Relaxed structures: Pd2NiSe4

One point defect at a time was put into Pd2NiSe4: Ni vacancy; Ni-on-Se antisite (next to 2 Ni and 2 Pd). The perfect cell has 28 atoms. Its lattice was held, and the atoms relaxed.

Pd2NiSe4 (Imma), relaxed in r2SCAN:
{"group": "Imma", "cell": {"a": 7.203, "b": 7.418, "c": 10.379}, "sites": [["Ni", "4c", 0.25, 0.25, 0.25], ["Pd", "4a", 0, 0, 0], ["Pd", "4e", 0, 0.25, 0.6308], ["Se", "8h", 0, 0.0315, 0.2424], ["Se", "8i", 0.2349, 0.25, 0.018]]}

Pd2NiSe4 (Imma), relaxed in PBEsol:
{"group": "Imma", "cell": {"a": 7.14, "b": 7.339, "c": 10.289}, "sites": [["Ni", "4c", 0.25, 0.25, 0.25], ["Pd", "4a", 0, 0, 0], ["Pd", "4e", 0, 0.25, 0.6306], ["Se", "8h", 0, 0.0318, 0.2426], ["Se", "8i", 0.2351, 0.25, 0.0187]]}

Pd2NiSe4 (Imma), relaxed in r2SCAN+rVV10:
{"group": "Imma", "cell": {"a": 7.165, "b": 7.387, "c": 10.338}, "sites": [["Ni", "4c", 0.25, 0.25, 0.25], ["Pd", "4a", 0, 0, 0], ["Pd", "4e", 0, 0.25, 0.6315], ["Se", "8h", 0, 0.0312, 0.2426], ["Se", "8i", 0.2356, 0.25, 0.0178]]}

A neutral Ni vacancy in Pd2NiSe4 (Imma), 28-atom cell, relaxed in r2SCAN:
{"group": "P2/m", "cell": {"a": 7.203, "b": 7.418, "c": 10.379, "beta": 90.0}, "sites": [["Ni", "1a", 0, 0, 0], ["Ni", "1f", 0, 0.5, 0.5], ["Ni", "1h", 0.5, 0.5, 0.5], ["Pd", "2m", 0.2439, 0, 0.6179], ["Pd", "2n", 0.2399, 0.5, 0.8834], ["Pd", "4o", 0.2603, 0.2475, 0.2474], ["Se", "2m", 0.0242, 0, 0.2312], ["Se", "2m", 0.497, 0, 0.2338], ["Se", "2n", 0.0238, 0.5, 0.2676], ["Se", "2n", 0.4939, 0.5, 0.2663], ["Se", "4o", 0.249, 0.2197, 0.0056], ["Se", "4o", 0.25, 0.2819, 0.4917]]}

A neutral Ni vacancy in Pd2NiSe4 (Imma), 28-atom cell, relaxed in PBEsol:
{"group": "P2/m", "cell": {"a": 7.14, "b": 7.339, "c": 10.289, "beta": 90.0}, "sites": [["Ni", "1a", 0, 0, 0], ["Ni", "1f", 0, 0.5, 0.5], ["Ni", "1h", 0.5, 0.5, 0.5], ["Pd", "2m", 0.2379, 0, 0.6179], ["Pd", "2n", 0.234, 0.5, 0.8829], ["Pd", "4o", 0.2666, 0.2466, 0.2456], ["Se", "2m", 0.029, 0, 0.2298], ["Se", "2m", 0.4931, 0, 0.7715], ["Se", "2n", 0.0296, 0.5, 0.2677], ["Se", "2n", 0.4988, 0.5, 0.2664], ["Se", "4o", 0.2505, 0.2815, 0.4903], ["Se", "4o", 0.2538, 0.2165, 0.0023]]}

A neutral Ni vacancy in Pd2NiSe4 (Imma), 28-atom cell, relaxed in r2SCAN+rVV10:
{"group": "P2/m", "cell": {"a": 7.165, "b": 7.387, "c": 10.338, "beta": 90.0}, "sites": [["Ni", "1a", 0, 0, 0], ["Ni", "1f", 0, 0.5, 0.5], ["Ni", "1h", 0.5, 0.5, 0.5], ["Pd", "2m", 0.2423, 0, 0.6173], ["Pd", "2n", 0.2384, 0.5, 0.8842], ["Pd", "4o", 0.2618, 0.2473, 0.2469], ["Se", "2m", 0.0247, 0, 0.231], ["Se", "2m", 0.5, 0, 0.7675], ["Se", "2n", 0.0244, 0.5, 0.2672], ["Se", "2n", 0.4959, 0.5, 0.2659], ["Se", "4o", 0.2502, 0.2814, 0.4914], ["Se", "4o", 0.2514, 0.2185, 0.0046]]}

A neutral Ni-on-Se antisite (next to 2 Ni and 2 Pd) in Pd2NiSe4 (Imma), 28-atom cell, relaxed in r2SCAN:
28
Lattice="-7.2034 0 0 0 -7.4183 0 0 0 10.3788" pbc="T T T"
Pd 0 -0.037 0.01
Pd 0 -3.709 0.079
Se -5.527 -1.899 0.234
Se -1.677 -1.899 0.234
Pd -3.602 -5.561 1.33
Se 0 -0.305 2.509
Ni 0 -3.369 2.567
Ni -5.373 -1.821 2.57
Ni -1.831 -1.821 2.57
Se -3.602 -3.47 2.664
Se -3.602 -0.171 2.665
Pd 0 -5.584 3.804
Se -5.319 -1.894 4.958
Se -1.884 -1.894 4.958
Pd -3.602 -3.714 5.188
Pd -3.602 -0.014 5.162
Se -5.302 -5.554 5.343
Se -1.901 -5.554 5.343
Pd 0 -1.851 6.555
Se -3.602 -7.184 7.695
Se -3.602 -3.942 7.707
Ni -5.413 -5.552 7.788
Ni -1.791 -5.552 7.788
Se 0 -7.178 7.873
Se 0 -3.927 7.862
Pd -3.602 -1.862 9.052
Se -5.532 -5.559 10.21
Se -1.671 -5.559 10.21

A neutral Ni-on-Se antisite (next to 2 Ni and 2 Pd) in Pd2NiSe4 (Imma), 28-atom cell, relaxed in PBEsol:
28
Lattice="-7.1403 0 0 0 -7.3393 0 0 0 10.2894" pbc="T T T"
Pd 0 -0.033 0.007
Pd 0 -3.665 0.079
Se -5.473 -1.873 0.23
Se -1.667 -1.873 0.23
Pd -3.57 -5.498 1.315
Ni -5.322 -1.798 2.543
Ni -1.818 -1.798 2.543
Se 0 -0.294 2.488
Se -3.57 -3.434 2.643
Ni 0 -3.326 2.564
Se -3.57 -0.178 2.638
Pd 0 -5.527 3.77
Se -5.276 -1.883 4.906
Se -1.864 -1.883 4.906
Pd -3.57 -3.683 5.146
Pd -3.57 -0.022 5.119
Se -5.26 -5.503 5.308
Se -1.88 -5.503 5.308
Pd 0 -1.831 6.496
Se -3.57 -7.104 7.626
Se -3.57 -3.905 7.643
Ni -5.365 -5.493 7.722
Ni -1.775 -5.493 7.722
Se 0 -7.099 7.803
Se 0 -3.881 7.811
Pd -3.57 -1.837 8.969
Se -5.483 -5.498 10.114
Se -1.657 -5.498 10.114

A neutral Ni-on-Se antisite (next to 2 Ni and 2 Pd) in Pd2NiSe4 (Imma), 28-atom cell, relaxed in r2SCAN+rVV10:
28
Lattice="-7.1647 0 0 0 -7.3875 0 0 0 10.3384" pbc="T T T"
Pd 0 -0.039 0.009
Pd 0 -3.697 0.081
Se -5.492 -1.893 0.231
Se -1.673 -1.893 0.231
Pd -3.582 -5.536 1.331
Se 0 -0.297 2.501
Ni 0 -3.354 2.559
Ni -5.344 -1.814 2.561
Ni -1.82 -1.814 2.561
Se -3.582 -3.458 2.654
Se -3.582 -0.171 2.653
Pd 0 -5.553 3.773
Se -5.296 -1.888 4.94
Se -1.869 -1.888 4.94
Pd -3.582 -0.015 5.142
Pd -3.582 -3.7 5.169
Se -5.281 -5.532 5.32
Se -1.884 -5.532 5.32
Pd 0 -1.841 6.536
Se -3.582 -7.157 7.665
Se -3.582 -3.923 7.679
Se 0 -7.15 7.84
Ni -5.383 -5.529 7.757
Ni -1.781 -5.529 7.757
Se 0 -3.907 7.836
Pd -3.582 -1.853 9.012
Se -5.497 -5.539 10.17
Se -1.667 -5.539 10.17
